Relaxed structures: Al6As3SbP2

Films of Al6As3SbP2 with (010) faces were cut to different thicknesses. Each has the bulk's composition, and bare surfaces. Indices refer to the conventional cell of the ordered crystal (Cm). On the hexagonal axes of the simpler crystal in which P and Sb aren't told apart, (010) is of the type {11-20}. The in-plane lattice was held at the bulk's, and all atoms relaxed.

The (010) surface of Al6As3SbP2 (Cm), 6.0 Å film, relaxed in PBEsol (VASP):
12
Lattice="6.9581 0 0 -2.3106 6.5677 0 0 0 17.3784" pbc="T T F"
As -1.205 5.759 6.403
P 3.491 2.476 6.537
Al 3.249 0.197 6.959
Al 5.58 3.404 7.079
As 0.18 2.349 8.689
Al 2.587 2.981 8.689
Sb 2.523 5.602 8.689
Al -1.952 6.443 8.689
Al 5.58 3.404 10.299
Al 3.249 0.197 10.419
P 3.491 2.476 10.842
As -1.205 5.759 10.975

The (010) surface of Al6As3SbP2 (Cm), 12.1 Å film, relaxed in PBEsol (VASP):
24
Lattice="6.9581 0 0 -2.3106 6.5677 0 0 0 23.4128" pbc="T T F"
As -1.25 5.79 6.373
P 3.444 2.507 6.525
Al 3.165 0.248 7.028
Al 5.49 3.475 7.16
Al 2.466 3.06 8.601
Al -2.082 6.532 8.578
As 0.091 2.408 8.709
Sb 2.422 5.67 8.755
P 3.553 2.41 10.642
Al 5.819 3.211 10.73
As -1.077 5.701 10.701
Al 3.528 0.034 10.925
Al 2.373 3.318 12.488
As 0.078 2.417 12.712
Al 4.664 6.495 12.683
P 2.398 5.694 12.771
Sb 3.577 2.387 14.658
As -1.065 5.692 14.704
Al -0.927 3.248 14.835
Al 1.31 6.344 14.812
Al 6.645 0.191 16.253
Al 2.01 3.532 16.385
P 2.288 5.791 16.888
As -0.095 2.506 17.039

The (010) surface of Al6As3SbP2 (Cm), 18.1 Å film, relaxed in PBEsol (VASP):
36
Lattice="6.9581 0 0 -2.3106 6.5677 0 0 0 29.4472" pbc="T T F"
As -1.278 5.81 6.373
P 3.414 2.527 6.537
Al 3.139 0.265 7.022
Al 5.466 3.494 7.152
Al 2.441 3.076 8.618
Al -2.103 6.547 8.583
As 0.066 2.424 8.695
Sb 2.4 5.687 8.744
P 3.525 2.429 10.664
Al 5.792 3.23 10.709
As -1.106 5.719 10.711
Al 3.502 0.05 10.907
Al 2.352 3.328 12.525
As 0.061 2.423 12.671
P 2.386 5.707 12.741
Al 4.644 6.513 12.705
Sb 3.51 2.43 14.724
Al -0.987 3.287 14.724
As -1.108 5.724 14.724
Al 1.263 6.378 14.724
P 2.386 5.707 16.706
Al 4.644 6.513 16.742
As 0.061 2.423 16.777
Al 2.352 3.328 16.922
Al 3.502 0.05 18.54
Al 5.792 3.23 18.739
As -1.106 5.719 18.736
P 3.525 2.429 18.783
Sb 2.4 5.687 20.703
As 0.066 2.424 20.752
Al 2.441 3.076 20.829
Al -2.103 6.547 20.864
Al 5.466 3.494 22.295
Al 3.139 0.265 22.425
P 3.414 2.527 22.91
As -1.278 5.81 23.074
